Relaxed structures: InGaP2

Superlattices of InGaP2 and InAlP2 were built with (11-20) interfaces. Each has n planes of Ga and then n of Al, and n was varied. Indices refer to the conventional cell of the ordered crystal (R3m). On the cubic axes of the simpler crystal in which Ga and In aren't told apart, (11-20) is of the type {110}. Each stands free: its atoms and lattice relaxed, so the two kinds of layer share one in-plane lattice. The two pure crystals are given unstrained, in the same structure.

In2AlGaP4 (Pm), 1 + 1 superlattice, relaxed in PBE (VASP):
{"group": "Pm", "cell": {"a": 7.014, "b": 4.051, "c": 7.032, "beta": 109.39}, "sites": [["Al", "1a", 0.5003, 0, 0.4998], ["Ga", "1b", 0.0001, 0.5, 0.5005], ["In", "1a", 0.0001, 0, 0.0017], ["In", "1b", 0.5009, 0.5, 0.0018], ["P", "1a", 0.1311, 0, 0.3899], ["P", "1a", 0.6189, 0, 0.857], ["P", "1b", 0.1196, 0.5, 0.8588], ["P", "1b", 0.6291, 0.5, 0.3905]]}

In2AlGaP4 (Pc), 2 + 2 superlattice, relaxed in PBE (VASP):
{"group": "Pc", "cell": {"a": 7.031, "b": 8.104, "c": 7.013, "beta": 109.39}, "sites": [["Al", "2a", 0.4998, 0.3752, 0.9998], ["Ga", "2a", 0.5005, 0.1249, 0.5002], ["In", "2a", 0.0017, 0.3753, 0.5003], ["In", "2a", 0.0018, 0.1252, 0.0009], ["P", "2a", 0.3901, 0.1258, 0.1295], ["P", "2a", 0.3904, 0.3758, 0.6306], ["P", "2a", 0.8568, 0.375, 0.119], ["P", "2a", 0.8589, 0.1251, 0.6197]]}
